Tetragonal Zn2PtAg from first principles

Zn2PtAg was built from Mg2PtAg (P4/mmm; itself made from Mg2PdAg by substitution) by replacing Mg by Zn.

The geometry is from PBEsol (VASP, 450 eV cutoff) under symmetry constraints. Values from the machine-learned potential PET-OMAD-S follow a separate relaxation.

Computing times, on virtual CPUs of a shared server
Method | k-points | One run
PBEsol (VASP) | 11×11×5 | 37 s on 1 CPU
PET-OMAD-S | n/a | under 1 s on 1 CPU
One run is the wall time to compute the 4-atom cell from scratch, at fixed geometry with those k-points, plus any analysis of its bands, orbitals and charges, which differs between methods.

The density of states is a broadened average over interpolated bands, and can be 20% or more from the value at the Fermi level itself. The Fermi velocity is from interpolated bands, which at times puts it 10 to 20% too low.

The crystal is tetragonal (P4/mmm). Its primitive cell in POSCAR format:
Zn2PtAg
1.0
0 0 2.81
-2.81 0 0
0 -7.416 0
Zn Ag Pt
2 1 1
Direct
0.5 0.5 0.7363
0.5 0.5 0.2637
0 0 0
0 0 0.5

Property | PBEsol | PET-OMAD-S
Formation energy (eV/atom) | −0.311 | −0.327
Volume per atom (Å³) | 14.64 | 14.57
Bulk modulus (GPa) | 144 | 133
Density of states at E_F (states/eV per atom) | 0.22 | n/a
Shear modulus (GPa) | 50 | 42
Debye temperature from elasticity (K) | 277 | 253
Highest phonon at Γ (cm⁻¹) | 197 | 194
Mean Fermi velocity (10⁵ m/s) | 9.8 | n/a

It has no band gap in PBEsol.

At 0 K, PBEsol finds no imaginary vibration at the zone centre.